Relaxed structures: Mg2Pb

Films of Mg2Pb with (10-10) faces were cut to different thicknesses. Each has the bulk's composition, and bare surfaces. Indices refer to the conventional cell of the ordered crystal (P-3m1). On the cubic axes of the simpler crystal in which Mg and Pb aren't told apart, (10-10) is of the type {211}. The in-plane lattice was held at the bulk's, and all atoms relaxed.

Mg2Pb (P-3m1), relaxed in r2SCAN (VASP):
{"group": "P-3m1", "cell": {"a": 3.38, "c": 7.632}, "sites": [["Mg", "2d", "1/3", "2/3", 0.6626], ["Pb", "1a", 0, 0, 0]]}

Mg2Pb (P-3m1), relaxed in PBEsol (VASP):
{"group": "P-3m1", "cell": {"a": 3.362, "c": 7.629}, "sites": [["Mg", "2d", "1/3", "2/3", 0.6625], ["Pb", "1a", 0, 0, 0]]}

The (10-10) surface of Mg2Pb (P-3m1), 5.9 Å film, relaxed in r2SCAN (VASP):
6
Lattice="3.3794 0 0 0 7.6317 0 0 0 17.894" pbc="T T F"
Mg 0 5.656 7.233
Pb 1.69 0.44 7.569
Mg 0 2.839 8.12
Mg 1.69 4.792 9.774
Pb 0 7.192 10.325
Mg 1.69 1.975 10.661

The (10-10) surface of Mg2Pb (P-3m1), 5.9 Å film, relaxed in PBEsol (VASP):
6
Lattice="3.3622 0 0 0 7.6295 0 0 0 17.894" pbc="T T F"
Mg 0 5.606 7.156
Pb 1.681 0.407 7.588
Mg 0 2.81 8.154
Mg 1.681 4.819 9.74
Pb 0 7.223 10.306
Mg 1.681 2.024 10.738

The (10-10) surface of Mg2Pb (P-3m1), 8.8 Å film, relaxed in r2SCAN (VASP):
9
Lattice="3.3794 0 0 0 7.6317 0 0 0 20.8305" pbc="T T F"
Pb 1.69 0.664 7.231
Mg 0 5.804 7.196
Mg 0 2.93 8.384
Mg 1.69 5.152 9.727
Pb 0 0 10.415
Mg 1.69 2.48 11.103
Mg 0 4.702 12.446
Mg 0 1.827 13.635
Pb 1.69 6.968 13.599

The (10-10) surface of Mg2Pb (P-3m1), 8.8 Å film, relaxed in PBEsol (VASP):
9
Lattice="3.3622 0 0 0 7.6295 0 0 0 20.8305" pbc="T T F"
Mg 0 5.489 7.009
Pb 1.681 0.385 7.285
Mg 0 2.718 8.439
Mg 1.681 5.12 9.601
Pb 0 0 10.415
Mg 1.681 2.51 11.23
Mg 0 4.912 12.392
Pb 1.681 7.245 13.545
Mg 0 2.141 13.822

The (10-10) surface of Mg2Pb (P-3m1), 11.7 Å film, relaxed in r2SCAN (VASP):
12
Lattice="3.3794 0 0 0 7.6317 0 0 0 23.7669" pbc="T T F"
Pb 1.69 0.941 7.173
Mg 0 6.084 7.321
Mg 0 3.142 8.439
Mg 1.69 5.362 9.852
Pb 0 0.306 10.02
Mg 1.69 2.639 11.224
Mg 0 4.993 12.542
Pb 1.69 7.326 13.746
Mg 0 2.27 13.915
Mg 1.69 4.489 15.328
Mg 1.69 1.548 16.446
Pb 0 6.691 16.594

The (10-10) surface of Mg2Pb (P-3m1), 11.7 Å film, relaxed in PBEsol (VASP):
12
Lattice="3.3622 0 0 0 7.6295 0 0 0 23.7669" pbc="T T F"
Mg 0 5.805 7.25
Pb 1.681 0.677 7.269
Mg 0 2.917 8.488
Mg 1.681 5.192 9.783
Pb 0 0.129 10.13
Mg 1.681 2.547 11.299
Mg 0 5.083 12.468
Pb 1.681 7.5 13.637
Mg 0 2.437 13.984
Mg 1.681 4.712 15.278
Mg 1.681 1.825 16.517
Pb 0 6.953 16.498

The (10-10) surface of Mg2Pb (P-3m1), 14.7 Å film, relaxed in r2SCAN (VASP):
15
Lattice="3.3794 0 0 0 7.6317 0 0 0 26.7033" pbc="T T F"
Pb 1.69 1.097 6.97
Mg 0 6.228 7.386
Mg 0 3.208 8.501
Mg 1.69 5.438 9.879
Pb 0 0.42 10.001
Mg 1.69 2.698 11.35
Mg 0 5.119 12.562
Pb 1.69 0 13.352
Mg 0 2.513 14.141
Mg 1.69 4.933 15.354
Pb 0 7.212 16.702
Mg 1.69 2.194 16.824
Mg 0 4.424 18.202
Mg 0 1.403 19.317
Pb 1.69 6.535 19.734

The (10-10) surface of Mg2Pb (P-3m1), 14.7 Å film, relaxed in PBEsol (VASP):
15
Lattice="3.3622 0 0 0 7.6295 0 0 0 26.7033" pbc="T T F"
Pb 1.681 0.83 7.102
Mg 0 5.943 7.32
Mg 0 2.996 8.527
Mg 1.681 5.254 9.833
Pb 0 0.216 10.067
Mg 1.681 2.59 11.386
Mg 0 5.104 12.514
Pb 1.681 0 13.352
Mg 0 2.525 14.189
Mg 1.681 5.039 15.317
Pb 0 7.413 16.636
Mg 1.681 2.375 16.87
Mg 0 4.634 18.176
Mg 0 1.686 19.383
Pb 1.681 6.799 19.601
